Relaxed structures: NbW3Se8

In NbW3Se8, every Nb atom was replaced by V or Ta. Each began in the structure of NbW3Se8, and the atoms and the lattice relaxed within its symmetry.

NbW3Se8 (Pmm2), relaxed in optPBE-vdW (VASP):
{"group": "Pmm2", "cell": {"a": 3.381, "b": 13.35, "c": 5.857}, "sites": [["Nb", "1c", 0.5, 0, 0.1757], ["Se", "2g", 0, 0.1298, 0.3363], ["Se", "2g", 0, 0.3746, 0.6668], ["Se", "2h", 0.5, 0.1245, 0.83], ["Se", "2h", 0.5, 0.3746, 0.1668], ["W", "1a", 0, 0, 0.6574], ["W", "1b", 0, 0.5, 0.3336], ["W", "1d", 0.5, 0.5, 0.8334]]}

VW3Se8 (Pmm2), relaxed in rev-vdW-DF2 (VASP):
{"group": "Pmm2", "cell": {"a": 3.306, "b": 12.897, "c": 5.736}, "sites": [["Se", "2g", 0, 0.126, 0.3264], ["Se", "2g", 0, 0.3693, 0.6671], ["Se", "2h", 0.5, 0.1274, 0.8388], ["Se", "2h", 0.5, 0.3694, 0.1674], ["V", "1c", 0.5, 0, 0.1688], ["W", "1a", 0, 0, 0.6639], ["W", "1b", 0, 0.5, 0.334], ["W", "1d", 0.5, 0.5, 0.834]]}

VW3Se8 (Pmm2), relaxed in optPBE-vdW (VASP):
{"group": "Pmm2", "cell": {"a": 3.346, "b": 13.31, "c": 5.805}, "sites": [["Se", "2g", 0, 0.1233, 0.3267], ["Se", "2g", 0, 0.3733, 0.6669], ["Se", "2h", 0.5, 0.123, 0.8387], ["Se", "2h", 0.5, 0.3734, 0.1671], ["V", "1c", 0.5, 0, 0.1731], ["W", "1a", 0, 0, 0.6604], ["W", "1b", 0, 0.5, 0.3339], ["W", "1d", 0.5, 0.5, 0.8337]]}

TaW3Se8 (Pmm2), relaxed in r2SCAN+D3(BJ) (VASP):
{"group": "Pmm2", "cell": {"a": 3.338, "b": 12.953, "c": 5.787}, "sites": [["Se", "2g", 0, 0.1314, 0.3358], ["Se", "2g", 0, 0.3726, 0.6665], ["Se", "2h", 0.5, 0.1268, 0.8308], ["Se", "2h", 0.5, 0.3726, 0.1665], ["Ta", "1c", 0.5, 0, 0.1748], ["W", "1a", 0, 0, 0.6595], ["W", "1b", 0, 0.5, 0.3333], ["W", "1d", 0.5, 0.5, 0.8331]]}

TaW3Se8 (Pmm2), relaxed in rev-vdW-DF2 (VASP):
{"group": "Pmm2", "cell": {"a": 3.34, "b": 12.97, "c": 5.79}, "sites": [["Se", "2g", 0, 0.1326, 0.3359], ["Se", "2g", 0, 0.371, 0.6666], ["Se", "2h", 0.5, 0.1286, 0.8306], ["Se", "2h", 0.5, 0.3711, 0.1666], ["Ta", "1c", 0.5, 0, 0.1731], ["W", "1a", 0, 0, 0.6609], ["W", "1b", 0, 0.5, 0.3334], ["W", "1d", 0.5, 0.5, 0.8332]]}

TaW3Se8 (Pmm2), relaxed in optPBE-vdW (VASP):
{"group": "Pmm2", "cell": {"a": 3.38, "b": 13.364, "c": 5.859}, "sites": [["Se", "2g", 0, 0.129, 0.3357], ["Se", "2g", 0, 0.3747, 0.6667], ["Se", "2h", 0.5, 0.1249, 0.8306], ["Se", "2h", 0.5, 0.3747, 0.1667], ["Ta", "1c", 0.5, 0, 0.1737], ["W", "1a", 0, 0, 0.6603], ["W", "1b", 0, 0.5, 0.3334], ["W", "1d", 0.5, 0.5, 0.8333]]}
